Monoclinic YAl2In3Te6 from first principles

YAl2In3Te6 was derived from YSc2In3Te6 (C2/m) by replacing Sc by Al.

r2SCAN: meta-GGA DFT (VASP), gave the structure
HSE06: hybrid DFT (VASP), at the r2SCAN geometry
PBEsol: plane-wave DFT (GPAW), relaxed for itself
PET-OMAD-S: machine-learned potential, relaxed for itself

Computing times, on virtual CPUs of a shared Intel Xeon server
Method | k-points | One run
r2SCAN (VASP) | 5×5×4 | not given
r2SCAN (GPAW) | 5×5×4 | 15 min on 8 CPUs
PBEsol (GPAW) | 5×5×4 | 2.9 min on 4 CPUs
LAK (VASP) | 5×5×4 | not given
mBEEF (VASP) | 5×5×4 | not given
HSE06 (VASP) | 6×6×4 | not given
PET-OMAD-S | n/a | under 1 s on 1 CPU
One run is the wall time to compute the 12-atom cell from scratch, at fixed geometry with those k-points, plus any analysis of its bands, orbitals and charges, which differs between methods. HSE06 (VASP) takes its exact exchange from every second k-point along each axis.

HSE06 tends to make a metal's bands too wide and its moments too large, so a GGA is often nearer to measurement. The density of states is a broadened average over interpolated bands, and can be 20% or more from the value at the Fermi level itself.

The crystal is monoclinic (C2/m). Its primitive cell in extended XYZ format, in Å:
12
Lattice="3.6989 -6.3642 0.0023 3.6989 6.3642 0.0023 -2.4588 0 7.8564" pbc="T T T"
Al 3.699 -2.13 0.002
Al 3.699 2.13 0.002
Y 0 0 0
In 2.469 0 3.931
In 2.469 -4.377 3.931
In 2.469 4.377 3.931
Te 0.181 0 6.309
Te 4.758 0 1.552
Te 1.312 2.274 1.625
Te 3.627 -2.274 6.236
Te 3.627 2.274 6.236
Te 1.312 -2.274 1.625

At 0 K, PET-OMAD-S finds no imaginary vibration at the zone centre.

Method | Formation energy (eV/atom) | Volume per atom (Å³) | Bulk modulus (GPa) | Density of states within 0.4 eV of E_F (states/eV per atom)
r2SCAN | −0.584 | 30.83 | n/a | 0.20
HSE06 | n/a | n/a | n/a | 0.16
PBEsol | −0.465 | 29.01 | n/a | 0.32
PET-OMAD-S | −0.487 | 28.81 | 36 | n/a

It has no band gap in r2SCAN. It has none in HSE06 either.